Computed properties of Y5S6 (C2/m)

The starting structure is a calculated one from the Alexandria database (agm003292748).

r2SCAN: meta-GGA DFT (our DFT code), gave the structure
PBEsol: plane-wave DFT (our DFT code), relaxed for itself
MACE-MPA-0: machine-learned potential, relaxed for itself

Computing times, on virtual CPUs of a shared AMD EPYC server
Method | k-points | One run
r2SCAN (our DFT code) | 6×6×6 | 73 s on 1 CPU
r2SCAN (VASP) | 6×6×6 | not given
PBEsol (our DFT code) | 6×6×6 | 54 s on 1 CPU
r2SCAN+SOC (our DFT code) | 6×6×6 | 2.2 min on 2 CPUs
r2SCAN-L (VASP) | 6×6×6 | not given
MS1 (VASP) | 6×6×6 | not given
HSE06 (our DFT code) | 6×6×6 | 1.8 min on 8 CPUs
MACE-MPA-0 | n/a | under 1 s on 1 CPU
One run is the wall time to compute the 11-atom cell from scratch, at fixed geometry with those k-points, plus any analysis of its bands, orbitals and charges, which differs between methods.

The formation energy's elemental references include the S8 molecule. The density of states is a broadened average over interpolated bands, and can be 20% or more from the value at the Fermi level itself.

The crystal is monoclinic (C2/m). Its primitive cell in fractional coordinates:
a, b, c = 6.757, 6.757, 6.739 Å; α, β, γ = 99.62°, 99.62°, 119.89°
S 0.2489 0.2489 0.7463
S 0.7511 0.7511 0.2537
S 0.0806 0.4159 0.2478
S 0.9194 0.5841 0.7522
S 0.5841 0.9194 0.7522
S 0.4159 0.0806 0.2478
Y 0 0 0
Y 0.6622 0.3378 0
Y 0.3378 0.6622 0
Y 0.8343 0.1657 0.5
Y 0.1657 0.8343 0.5

At 0 K, PBEsol finds no imaginary vibration at the zone centre.

Property | Method and value
Formation energy (eV/atom) | r2SCAN gives −2.407, PBEsol gives −2.199, MACE-MPA-0 gives −2.084
Volume per atom (Å³) | r2SCAN gives 22.86, PBEsol gives 21.98, MACE-MPA-0 gives 22.99
Bulk modulus (GPa) | PBEsol gives 80, MACE-MPA-0 gives 68
Density of states within 0.4 eV of E_F (states/eV per atom) | r2SCAN gives 0.35, PBEsol gives 0.34
Shear modulus (GPa) | PBEsol gives 49, MACE-MPA-0 gives 44
Debye temperature from elasticity (K) | PBEsol gives 396, MACE-MPA-0 gives 378
Highest phonon at Γ (cm⁻¹) | PBEsol gives 317, MACE-MPA-0 gives 291

It has no band gap in r2SCAN, and the states at the Fermi level are mainly Y d. It has none in HSE06 either.